Crystal record: Hf2CoPt2Si4 (Imm2)

This crystal was built from Hf2CoNi2Si4 (Imm2; itself made from NiSi2 by substitution) by replacing Ni by Pt.

How was it computed?
We optimised the atoms and lattice with plane-wave PBE in VASP, keeping the symmetry. For comparison we relaxed it with MS2 (GPAW).

Computing times, on virtual CPUs of a shared server
Method | k-points | One run
PBE (VASP) | 9×9×9 | not given
MS2 (GPAW) | 9×9×9 | 18 min on 8 CPUs
One run is the wall time to compute the 9-atom cell from scratch, at fixed geometry with those k-points, plus any analysis of its bands, orbitals and charges, which differs between methods.

A machine-learned potential finds that this structure, once disturbed, distorts and gains at least 112 meV per atom. The density of states is a broadened average over interpolated bands, and can be 20% or more from the value at the Fermi level itself. The properties listed below are for a state with no moment on Co.

Where are the atoms?
data_Hf2CoPt2Si4
_symmetry_space_group_name_H-M 'Imm2'
_symmetry_Int_Tables_number 44
_cell_length_a 3.866
_cell_length_b 6.704
_cell_length_c 11.899
_cell_angle_alpha 90
_cell_angle_beta 90
_cell_angle_gamma 90
loop_
_atom_site_label
_atom_site_fract_x
_atom_site_fract_y
_atom_site_fract_z
Si1 0 0.3096 0.1722
Si2 0 0.2495 0.8175
Co1 0 0 0.6723
Pt1 0 0 0.0595
Pt2 0 0 0.2979
Hf1 0 0.2404 0.4955

What does the calculation predict?
Method | Formation energy (eV/atom) | Volume per atom (Å³) | Density of states at E_F (states/eV per atom)
PBE | −0.469 | 17.13 | 0.53
MS2 | n/a | 16.71 | 0.53

It has no band gap in PBE. The machine-learned potential MACE-MPA-0 has no result, as it relaxes the parent to another structure.